C13H17F2N5O2Pt (P-1)

C13H17F2N5O2Pt was derived from C13H17Cl2N5O2Pt (P-1) by replacing Cl by F.

Method
Structure relaxed by rVV10 in our DFT code. Relaxed separately: the hybrid HSE06+D3(BJ) (our DFT code).

Computing times, on virtual CPUs of a shared AMD EPYC server
Method | k-points | One run
rVV10 (our DFT code) | 3×2×2 | 66 s on 2 CPUs
r2SCAN+D3(BJ) (our DFT code) | 3×2×2 | 46 s on 2 CPUs
HSE06+D3(BJ) (our DFT code) | 3×2×2 | 2.7 min on 4 CPUs
HSE06+D3(BJ) (VASP) | 2×1×1 | not given
One run is the wall time to compute the 80-atom cell from scratch, at fixed geometry with those k-points, plus any analysis of its bands, orbitals and charges, which differs between methods. Semilocal runs correct the energies, forces and stresses of HSE06+D3(BJ) (our DFT code) for a coarse k-mesh, and a single run's time leaves them out.

An atom moved by 1.1 Å as the cell relaxed, so its bonds may not be those that it was built with. Spin-orbit coupling is left out of the properties listed below, though the crystal holds Pt. The formation energy's elemental references include diamond-cubic C. HSE06+D3(BJ) (our DFT code): In tests on layered crystals, this functional made a layer's own lattice about 1% too small, and put the layers about 3% too close. The HSE06+D3(BJ) k-mesh is coarse, which can put its gap about 0.05 eV off.

Structure
The crystal is triclinic (P-1). Its primitive cell in extended XYZ format, in Å:
80
Lattice="6.515 0.0979 0.4249 2.6859 11.0425 0.3955 2.7785 4.7356 10.7641" pbc="T T T"
H 6.29 15.167 10.405
H 5.69 0.709 1.18
H 3.22 9.911 2.376
H 8.76 5.965 9.209
H 3.146 7.997 4.431
H 8.834 7.879 7.153
H 3.067 5.94 5.947
H 8.913 9.937 5.637
H 2.874 3.713 4.959
H 9.105 12.163 6.625
H 5.187 12.435 3.826
H 6.792 3.441 7.758
H 5.031 11.218 1.391
H 6.948 4.658 10.193
H 6.114 7.917 7.712
H 5.865 7.959 3.872
H 5.19 6.954 6.52
H 6.789 8.922 5.064
H 6.83 6.429 6.985
H 5.149 9.447 4.6
H 6.381 12.343 5.787
H 5.599 3.533 5.797
H 4.854 12.881 6.569
H 7.126 2.995 5.015
H 5.695 11.419 7.165
H 6.284 4.457 4.42
H 4.633 5.501 8.09
H 7.347 10.375 3.494
H 6.408 14.195 7.656
H 5.572 1.681 3.928
H 6.239 12.971 9.188
H 5.741 2.905 2.397
H 5.32 6.73 9.956
H 6.66 9.146 1.628
C 6.171 14.238 10.953
C 5.809 1.638 0.632
C 3.274 9.208 1.546
C 8.706 6.668 10.038
C 3.131 7.809 1.597
C 8.848 8.067 9.987
C 3.01 6.811 2.647
C 8.969 9.066 8.938
C 3.042 6.992 4.03
C 8.937 8.884 7.554
C 2.991 5.869 4.862
C 8.989 10.007 6.722
C 2.882 4.588 4.317
C 9.098 11.288 7.268
C 2.821 4.444 2.931
C 9.158 11.432 8.653
C 2.688 3.224 2.153
C 9.292 12.652 9.432
C 2.534 1.862 2.457
C 9.445 14.014 9.127
C 2.458 1.226 1.227
C 9.522 14.651 10.357
C 5.903 6.899 7.357
C 6.077 8.978 4.227
C 5.841 12.423 6.744
C 6.138 3.453 4.841
N 6.094 13.08 10.249
N 5.886 2.796 1.335
N 5.933 12.044 11.086
N 6.047 3.832 0.498
N 2.904 5.55 2.143
N 9.075 10.326 9.442
N 2.706 3.385 0.791
N 9.274 12.492 10.794
N 2.561 2.16 0.245
N 9.418 13.716 11.339
O 5.351 6.132 8.446
O 6.628 9.744 3.139
O 6.611 13.191 7.687
O 5.369 2.685 3.898
F 5.768 9.821 8.951
F 6.212 6.056 2.633
F 8.474 11.264 4.004
F 3.505 4.613 7.58
Pt 5.706 10.046 10.952
Pt 6.273 5.83 0.632

Stability
At 0 K, rVV10 finds no imaginary vibration at the zone centre.

Properties
Property | Method and value
Band gap (eV) | rVV10 gives 1.29, HSE06+D3(BJ) gives 2.63
Formation energy (eV/atom) | rVV10 gives −0.304, HSE06+D3(BJ) gives −0.270
Volume per atom (Å³) | rVV10 gives 9.40, HSE06+D3(BJ) gives 9.59
Bulk modulus (GPa) | rVV10 gives 14

In rVV10 the gap is direct; the valence edge is mainly Pt d; the conduction edge is mainly C p and N p.